Relaxed structures: Ga3N2As

Films of Ga3N2As with (100) faces were cut to different thicknesses. Each has the bulk's composition, and bare surfaces. Indices refer to the conventional cell of the ordered crystal (Imm2). The in-plane lattice was held at the bulk's, and all atoms relaxed.

The (100) surface of Ga3N2As (Imm2), 3.4 Å film, relaxed in PBEsol (VASP):
12
Lattice="4.8622 0 0 0 10.3805 0 0 0 14.7154" pbc="T T F"
As 1.421 0 5.597
Ga 2.269 1.882 6.859
N 1.426 3.539 6.94
N 1.426 6.841 6.94
Ga 2.269 8.498 6.859
Ga 4.561 0 7.246
Ga 2.13 5.19 7.469
N 3.857 1.651 7.775
N 3.857 8.73 7.775
Ga 4.7 3.308 7.856
Ga 4.7 7.073 7.856
As 3.852 5.19 9.118

The (100) surface of Ga3N2As (Imm2), 5.1 Å film, relaxed in PBEsol (VASP):
18
Lattice="4.8622 0 0 0 10.3805 0 0 0 16.4308" pbc="T T F"
As 1.179 0 5.975
N 1.326 3.416 6.588
N 1.326 6.964 6.588
Ga 1.906 5.19 6.694
Ga 2.418 1.9 6.759
Ga 2.418 8.48 6.759
Ga 4.799 0 8.215
N 3.768 1.724 8.215
Ga 0.21 3.214 8.215
As 3.783 5.19 8.215
Ga 0.21 7.167 8.215
N 3.768 8.657 8.215
Ga 2.418 1.9 9.672
Ga 1.906 5.19 9.737
Ga 2.418 8.48 9.672
N 1.326 3.416 9.843
N 1.326 6.964 9.843
As 1.179 0 10.456

The (100) surface of Ga3N2As (Imm2), 6.9 Å film, relaxed in PBEsol (VASP):
24
Lattice="4.8622 0 0 0 10.3805 0 0 0 18.1461" pbc="T T F"
As 1.215 0 5.864
N 1.305 3.433 6.685
N 1.305 6.948 6.685
Ga 2.366 1.898 6.824
Ga 1.916 5.19 6.8
Ga 2.366 8.483 6.824
Ga 4.664 0 7.958
N 3.741 1.757 8.181
Ga 0.192 3.227 8.235
Ga 0.192 7.153 8.235
N 3.741 8.623 8.181
As 3.739 5.19 8.281
As 1.308 0 9.865
Ga 2.623 1.963 9.911
Ga 2.623 8.418 9.911
N 1.31 3.433 9.965
N 1.31 6.948 9.965
Ga 2.232 5.19 10.188
Ga 4.347 0 11.346
Ga 4.797 3.292 11.322
Ga 4.797 7.088 11.322
N 3.736 1.758 11.461
N 3.736 8.623 11.461
As 3.646 5.19 12.282
